Crystal record: HfZrSi2SeS (Imm2)

This crystal was modelled from Zr2Si2SeS (P4mm; itself made from ZrSiS by substitution) by replacing 50% of the Zr by Hf in an ordered pattern.

How was it computed?
PBEsol: plane-wave DFT, gave the structure
PET-OMAD-S: machine-learned potential, relaxed for itself
r2SCAN: meta-GGA DFT, relaxed for itself

Computing times, on virtual CPUs of a shared Intel Xeon (Granite Rapids) server
Method | k-points | One run
PBEsol | 5×5×5 | 2.9 min on 1 CPU
r2SCAN | 5×5×5 | 91 s on 1 CPU
HSE06 | 3×3×3 | 3.6 min on 4 CPUs
PET-OMAD-S | n/a | under 1 s on 1 CPU
One run is the wall time to compute the 12-atom cell from scratch, at fixed geometry with those k-points, plus any analysis of its bands, orbitals and charges, which differs between methods.

The formation energy's elemental references include the S8 molecule. A review of the runs doubts the band gap from HSE06, as the step to a band edge, which was taken from another method's bands, may not hold here.

What does the calculation predict?
Property | PBEsol | PET-OMAD-S | r2SCAN
Formation energy (eV/atom) | −1.202 | −1.211 | −1.225
Volume per atom (Å³) | 17.14 | 17.09 | 17.91
Bulk modulus (GPa) | 121 | 123 | n/a

It has no band gap in PBEsol.

What is known of its stability?
At 0 K, PBEsol finds no imaginary vibration at the zone centre.

Where are the atoms?
The crystal is orthorhombic (Imm2). Its primitive cell in POSCAR format:
HfZrSi2SeS
1.0
-3.5269 3.5269 0
-3.5266 -3.5266 0
3.5268 -0.0001 8.2704
Si S Se Zr Hf
4 2 2 2 2
Direct
0.2508 0.7512 0.0023
0.7515 0.2511 0.0023
0.7515 0.7512 0.0023
0.2508 0.2511 0.0023
0.186 0.186 0.372
0.6867 0.6867 0.3734
0.3078 0.8078 0.6156
0.8086 0.3086 0.6171
0.3715 0.3715 0.7431
0.6316 0.1316 0.2632
0.8719 0.8719 0.7438
0.1314 0.6314 0.2627